Relaxed structures: Hf4FeIr3

In Hf4FeIr3, every Hf atom was replaced by Mn, Zr, Nb or Ta. Each began in the structure of Hf4FeIr3, and the atoms and the lattice relaxed within its symmetry.

Hf4FeIr3 (I4/mmm), spin-polarized, relaxed in HSE06 (doubtful):
{"group": "I4/mmm", "cell": {"a": 4.634, "c": 12.819}, "sites": [["Fe", "2a", 0, 0, 0], ["Hf", "8g", 0, 0.5, 0.1236], ["Ir", "2b", 0, 0, 0.5], ["Ir", "4e", 0, 0, 0.2499]]}

Mn4FeIr3 (I4/mmm), spin-polarized, relaxed in r2SCAN:
{"group": "I4/mmm", "cell": {"a": 4.226, "c": 12.088}, "sites": [["Fe", "2a", 0, 0, 0], ["Ir", "2b", 0, 0, 0.5], ["Ir", "4e", 0, 0, 0.2496], ["Mn", "8g", 0, 0.5, 0.1218]]}

Mn4FeIr3 (I4/mmm), spin-polarized, relaxed in HSE06 (doubtful):
{"group": "I4/mmm", "cell": {"a": 4.404, "c": 12.112}, "sites": [["Fe", "2a", 0, 0, 0], ["Ir", "2b", 0, 0, 0.5], ["Ir", "4e", 0, 0, 0.248], ["Mn", "8g", 0, 0.5, 0.1269]]}

Zr4FeIr3 (I4/mmm), spin-polarized, relaxed in r2SCAN:
{"group": "I4/mmm", "cell": {"a": 4.669, "c": 12.915}, "sites": [["Fe", "2a", 0, 0, 0], ["Ir", "2b", 0, 0, 0.5], ["Ir", "4e", 0, 0, 0.2446], ["Zr", "8g", 0, 0.5, 0.124]]}

Zr4FeIr3 (I4/mmm), spin-polarized, relaxed in HSE06:
{"group": "I4/mmm", "cell": {"a": 4.665, "c": 12.868}, "sites": [["Fe", "2a", 0, 0, 0], ["Ir", "2b", 0, 0, 0.5], ["Ir", "4e", 0, 0, 0.2477], ["Zr", "8g", 0, 0.5, 0.1241]]}

Nb4FeIr3 (I4/mmm), relaxed in r2SCAN:
{"group": "I4/mmm", "cell": {"a": 4.058, "c": 15.017}, "sites": [["Fe", "2a", 0, 0, 0], ["Ir", "2b", 0, 0, 0.5], ["Ir", "4e", 0, 0, 0.2493], ["Nb", "8g", 0, 0.5, 0.1209]]}

Nb4FeIr3 (I4/mmm), relaxed in HSE06:
{"group": "I4/mmm", "cell": {"a": 4.047, "c": 14.94}, "sites": [["Fe", "2a", 0, 0, 0], ["Ir", "2b", 0, 0, 0.5], ["Ir", "4e", 0, 0, 0.2488], ["Nb", "8g", 0, 0.5, 0.1209]]}

Ta4FeIr3 (I4/mmm), relaxed in r2SCAN:
{"group": "I4/mmm", "cell": {"a": 4.075, "c": 14.883}, "sites": [["Fe", "2a", 0, 0, 0], ["Ir", "2b", 0, 0, 0.5], ["Ir", "4e", 0, 0, 0.2491], ["Ta", "8g", 0, 0.5, 0.1209]]}

Ta4FeIr3 (I4/mmm), relaxed in HSE06:
{"group": "I4/mmm", "cell": {"a": 4.069, "c": 14.876}, "sites": [["Fe", "2a", 0, 0, 0], ["Ir", "2b", 0, 0, 0.5], ["Ir", "4e", 0, 0, 0.2482], ["Ta", "8g", 0, 0.5, 0.1208]]}

Ta4FeIr3 (I4/mmm), held on the lattice of Hf4FeIr3, spin-polarized, relaxed in PBEsol:
{"group": "I4/mmm", "cell": {"a": 4.519, "c": 13.112}, "sites": [["Fe", "2a", 0, 0, 0], ["Ir", "2b", 0, 0, 0.5], ["Ir", "4e", 0, 0, 0.2248], ["Ta", "8g", 0, 0.5, 0.1216]]}

Ta4FeIr3 (I4/mmm), held on the lattice of Hf4FeIr3, spin-polarized, relaxed in r2SCAN:
{"group": "I4/mmm", "cell": {"a": 4.619, "c": 12.825}, "sites": [["Fe", "2a", 0, 0, 0], ["Ir", "2b", 0, 0, 0.5], ["Ir", "4e", 0, 0, 0.2239], ["Ta", "8g", 0, 0.5, 0.1224]]}

Ta4FeIr3 (I4/mmm), held on the lattice of Hf4FeIr3, spin-polarized, relaxed in HSE06:
{"group": "I4/mmm", "cell": {"a": 4.633, "c": 12.819}, "sites": [["Fe", "2a", 0, 0, 0], ["Ir", "2b", 0, 0, 0.5], ["Ir", "4e", 0, 0, 0.2218], ["Ta", "8g", 0, 0.5, 0.1227]]}
